Relaxed structures: InAlP2

One point defect at a time was put into InAlP2: P-on-Al antisite; P interstitial; Cu interstitial. The perfect cell has 32 atoms. Its lattice was held, and the atoms relaxed.

A neutral P-on-Al antisite in InAlP2 (P-4m2), 32-atom cell, relaxed in PBE:
{"group": "I-42m", "cell": {"a": 11.442, "c": 11.463}, "sites": [["Al", "2b", 0, 0, 0.5], ["Al", "4c", 0, 0.5, 0], ["Al", "8i", 0.2482, 0.2482, 0.5], ["In", "16j", 0.0005, 0.2506, 0.2495], ["P", "2a", 0, 0, 0], ["P", "8i", 0.124, 0.124, 0.3857], ["P", "8i", 0.1279, 0.1279, 0.886], ["P", "16j", 0.1247, 0.3748, 0.613]]}

A neutral P interstitial in InAlP2 (P-4m2), 32-atom cell, spin-polarized, relaxed in PBE:
33
Lattice="-8.0904 0 5.7315 0 -8.0904 -5.7315 8.0904 0 5.7315" pbc="T T T"
P -6.025 -7.998 -1.307
P 6.025 -7.998 -1.307
Al -2.104 -6.09 -0.165
Al 2.104 -6.09 -0.165
Al -6.038 -6.074 0.142
Al 6.038 -6.074 0.142
P 0 -6.349 0.871
P 0 -1.76 1.054
P -3.968 -6.062 1.321
P 3.968 -6.062 1.321
In 0 -4.071 1.809
In 0 -7.887 2.945
In -3.878 -4.021 2.856
In 3.878 -4.021 2.856
In 0 -0.006 2.951
P 0 -4.84 4.139
P -5.988 -4.014 4.363
P 5.988 -4.014 4.363
P -2.095 -0.057 4.374
P 2.095 -0.057 4.374
P -1.985 -4.005 4.686
P 1.985 -4.005 4.686
Al -6.014 -1.961 5.614
Al 6.014 -1.961 5.614
Al -1.998 -1.932 5.854
Al 1.998 -1.932 5.854
P -4.078 -2.02 7.008
P 4.078 -2.02 7.008
P 0 -6.081 7.129
P 0 -1.906 7.152
In -4.01 -0.012 8.541
In 4.01 -0.012 8.541
In 0 -4.006 8.608

A neutral Cu interstitial in InAlP2 (P-4m2), 32-atom cell, relaxed in PBE:
{"group": "I-42m", "cell": {"a": 11.442, "c": 11.463}, "sites": [["Al", "8f", 0, 0.2518, 0], ["Al", "8g", 0, 0.2512, 0.5], ["Cu", "2a", 0, 0, 0], ["In", "4d", 0, 0.5, 0.25], ["In", "4e", 0, 0, 0.2578], ["In", "8i", 0.2481, 0.2481, 0.7539], ["P", "8i", 0.1255, 0.1255, 0.1144], ["P", "8i", 0.1266, 0.1266, 0.6108], ["P", "16j", 0.124, 0.3758, 0.8872]]}
